Relaxed structures: BaYAgSe3

In BaYAgSe3, every Y atom was replaced by Sc or Lu. Each began in the structure of BaYAgSe3, and the atoms and the lattice relaxed within its symmetry.

BaYAgSe3 (Cmcm), relaxed in GAM (VASP):
{"group": "Cmcm", "cell": {"a": 4.378, "b": 14.586, "c": 10.96}, "sites": [["Ag", "4c", 0, 0.4715, 0.75], ["Ba", "4c", 0, 0.2507, 0.25], ["Se", "4c", 0, 0.0811, 0.75], ["Se", "8f", 0, 0.367, 0.5493], ["Y", "4a", 0, 0, 0]]}

BaYAgSe3 (Cmcm), relaxed in r2SCAN+D3(BJ) (our DFT code):
{"group": "Cmcm", "cell": {"a": 4.249, "b": 14.092, "c": 10.675}, "sites": [["Ag", "4c", 0, 0.4684, 0.75], ["Ba", "4c", 0, 0.2496, 0.25], ["Se", "4c", 0, 0.0789, 0.75], ["Se", "8f", 0, 0.363, 0.5494], ["Y", "4a", 0, 0, 0]]}

BaYAgSe3 (Cmcm), relaxed in WC (SIESTA):
{"group": "Cmcm", "cell": {"a": 4.235, "b": 13.989, "c": 10.599}, "sites": [["Ag", "4c", 0, 0.4692, 0.75], ["Ba", "4c", 0, 0.2477, 0.25], ["Se", "4c", 0, 0.081, 0.75], ["Se", "8f", 0, 0.3617, 0.5478], ["Y", "4a", 0, 0, 0]]}

BaScAgSe3 (Cmcm), relaxed in PBEsol (our DFT code):
{"group": "Cmcm", "cell": {"a": 4.113, "b": 13.854, "c": 10.279}, "sites": [["Ag", "4c", 0, 0.4666, 0.75], ["Ba", "4c", 0, 0.2472, 0.25], ["Sc", "4a", 0, 0, 0], ["Se", "4c", 0, 0.0775, 0.75], ["Se", "8f", 0, 0.3673, 0.5408]]}

BaScAgSe3 (Cmcm), relaxed in GAM (VASP):
{"group": "Cmcm", "cell": {"a": 4.279, "b": 14.408, "c": 10.706}, "sites": [["Ag", "4c", 0, 0.4678, 0.75], ["Ba", "4c", 0, 0.25, 0.25], ["Sc", "4a", 0, 0, 0], ["Se", "4c", 0, 0.0779, 0.75], ["Se", "8f", 0, 0.3711, 0.5406]]}

BaScAgSe3 (Cmcm), relaxed in r2SCAN+D3(BJ) (our DFT code):
{"group": "Cmcm", "cell": {"a": 4.144, "b": 13.954, "c": 10.388}, "sites": [["Ag", "4c", 0, 0.4651, 0.75], ["Ba", "4c", 0, 0.2483, 0.25], ["Sc", "4a", 0, 0, 0], ["Se", "4c", 0, 0.0761, 0.75], ["Se", "8f", 0, 0.3679, 0.5404]]}

BaLuAgSe3 (Cmcm), relaxed in PBEsol (our DFT code):
{"group": "Cmcm", "cell": {"a": 4.169, "b": 13.935, "c": 10.462}, "sites": [["Ag", "4c", 0, 0.4678, 0.75], ["Ba", "4c", 0, 0.2484, 0.25], ["Lu", "4a", 0, 0, 0], ["Se", "4c", 0, 0.0788, 0.75], ["Se", "8f", 0, 0.3639, 0.546]]}

BaLuAgSe3 (Cmcm), relaxed in r2SCAN (our DFT code):
{"group": "Cmcm", "cell": {"a": 4.23, "b": 14.169, "c": 10.63}, "sites": [["Ag", "4c", 0, 0.4671, 0.75], ["Ba", "4c", 0, 0.2495, 0.25], ["Lu", "4a", 0, 0, 0], ["Se", "4c", 0, 0.0772, 0.75], ["Se", "8f", 0, 0.366, 0.546]]}

BaLuAgSe3 (Cmcm), relaxed in GAM (VASP):
{"group": "Cmcm", "cell": {"a": 4.356, "b": 14.551, "c": 10.896}, "sites": [["Ag", "4c", 0, 0.4701, 0.75], ["Ba", "4c", 0, 0.2509, 0.25], ["Lu", "4a", 0, 0, 0], ["Se", "4c", 0, 0.08, 0.75], ["Se", "8f", 0, 0.3677, 0.5465]]}

BaLuAgSe3 (Cmcm), relaxed in r2SCAN+D3(BJ) (our DFT code):
{"group": "Cmcm", "cell": {"a": 4.204, "b": 14.046, "c": 10.556}, "sites": [["Ag", "4c", 0, 0.4666, 0.75], ["Ba", "4c", 0, 0.2491, 0.25], ["Lu", "4a", 0, 0, 0], ["Se", "4c", 0, 0.0776, 0.75], ["Se", "8f", 0, 0.3648, 0.5453]]}

BaLuAgSe3 (Cmcm), relaxed in WC (SIESTA):
{"group": "Cmcm", "cell": {"a": 4.196, "b": 13.956, "c": 10.499}, "sites": [["Ag", "4c", 0, 0.4678, 0.75], ["Ba", "4c", 0, 0.2469, 0.25], ["Lu", "4a", 0, 0, 0], ["Se", "4c", 0, 0.08, 0.75], ["Se", "8f", 0, 0.3632, 0.544]]}

BaScAgSe3 (Cmcm), held on the lattice of BaYAgSe3, relaxed in HSE06 (our DFT code):
{"group": "Cmcm", "cell": {"a": 4.271, "b": 14.219, "c": 10.743}, "sites": [["Ag", "4c", 0, 0.4672, 0.75], ["Ba", "4c", 0, 0.2502, 0.25], ["Sc", "4a", 0, 0, 0], ["Se", "4c", 0, 0.0754, 0.75], ["Se", "8f", 0, 0.3725, 0.5426]]}

BaScAgSe3 (Cmcm), held on the lattice of BaYAgSe3, relaxed in PBEsol (our DFT code):
{"group": "Cmcm", "cell": {"a": 4.209, "b": 13.974, "c": 10.574}, "sites": [["Ag", "4c", 0, 0.4677, 0.75], ["Ba", "4c", 0, 0.2479, 0.25], ["Sc", "4a", 0, 0, 0], ["Se", "4c", 0, 0.0764, 0.75], ["Se", "8f", 0, 0.3701, 0.5432]]}

BaScAgSe3 (Cmcm), held on the lattice of BaYAgSe3, relaxed in r2SCAN (our DFT code):
{"group": "Cmcm", "cell": {"a": 4.275, "b": 14.218, "c": 10.751}, "sites": [["Ag", "4c", 0, 0.4667, 0.75], ["Ba", "4c", 0, 0.2499, 0.25], ["Sc", "4a", 0, 0, 0], ["Se", "4c", 0, 0.0747, 0.75], ["Se", "8f", 0, 0.3719, 0.5432]]}

BaScAgSe3 (Cmcm), held on the lattice of BaYAgSe3, relaxed in GAM (VASP):
{"group": "Cmcm", "cell": {"a": 4.379, "b": 14.589, "c": 10.959}, "sites": [["Ag", "4c", 0, 0.4686, 0.75], ["Ba", "4c", 0, 0.2527, 0.25], ["Sc", "4a", 0, 0, 0], ["Se", "4c", 0, 0.0773, 0.75], ["Se", "8f", 0, 0.3738, 0.5422]]}

BaScAgSe3 (Cmcm), held on the lattice of BaYAgSe3, relaxed in r2SCAN+D3(BJ) (our DFT code):
{"group": "Cmcm", "cell": {"a": 4.249, "b": 14.093, "c": 10.676}, "sites": [["Ag", "4c", 0, 0.466, 0.75], ["Ba", "4c", 0, 0.2495, 0.25], ["Sc", "4a", 0, 0, 0], ["Se", "4c", 0, 0.0748, 0.75], ["Se", "8f", 0, 0.3706, 0.5424]]}
